TaNbZr2Se6Te2 (P3m1)

TaNbZr2Se6Te2 was built from TaPtSe3Te (P3m1; itself made from PtSe2 by substitution) by making a 2 + 2 superlattice of Ta and Nb (0001) planes (on the ordered crystal's own axes), then replacing Pt by Zr.

Method
Structure relaxed by r2SCAN+rVV10 in a DFT program. Also run on that structure: the hybrid HSE06. Relaxed separately: rVV10.

Computing times, on virtual CPUs of a shared AMD EPYC server
Method | k-points | One run
r2SCAN+rVV10 | 10×10×1 | 2.1 min on 4 CPUs
rVV10 | 10×10×1 | 2.3 min on 2 CPUs
HSE06 | 10×10×1 | 3.2 min on 16 CPUs
One run is the wall time to compute the 24-atom cell from scratch, at fixed geometry with those k-points, plus any analysis of its bands, orbitals and charges, which differs between methods.

HSE06 tends to make a metal's bands too wide and its moments too large, so a GGA is often nearer to measurement. The density of states is a broadened average over interpolated bands, and can be 20% or more from the value at the Fermi level itself.

Structure
The crystal is trigonal (P3m1). Its primitive cell in extended XYZ format, in Å:
24
Lattice="3.6878 0 0 -1.8439 3.1937 0 0 0 50.9706" pbc="T T T"
Se 1.844 1.065 4.826
Se 1.844 1.065 17.569
Se 1.844 1.065 30.313
Se 1.844 1.065 43.055
Se 1.844 1.065 11.03
Se 1.844 1.065 23.77
Se 1.844 1.065 36.539
Se 1.844 1.065 49.285
Se 0 2.129 8.061
Se 0 2.129 20.802
Se 0 2.129 33.548
Se 0 2.129 46.292
Te 0 2.129 1.661
Te 0 2.129 14.406
Te 0 2.129 27.146
Te 0 2.129 39.886
Nb 0 0 12.554
Nb 0 0 25.293
Ta 0 0 38.053
Ta 0 0 50.799
Zr 0 0 6.448
Zr 0 0 19.188
Zr 0 0 31.931
Zr 0 0 44.676

Properties
Formation energy (eV/atom): r2SCAN+rVV10 gives −1.113, rVV10 gives −0.903
Volume per atom (Å³): r2SCAN+rVV10 gives 25.01, rVV10 gives 25.58
Density of states within 0.4 eV of E_F (states/eV per atom): r2SCAN+rVV10 gives 0.40, HSE06 gives 0.35, rVV10 gives 0.44

It has no band gap in r2SCAN+rVV10. It has none in HSE06 either.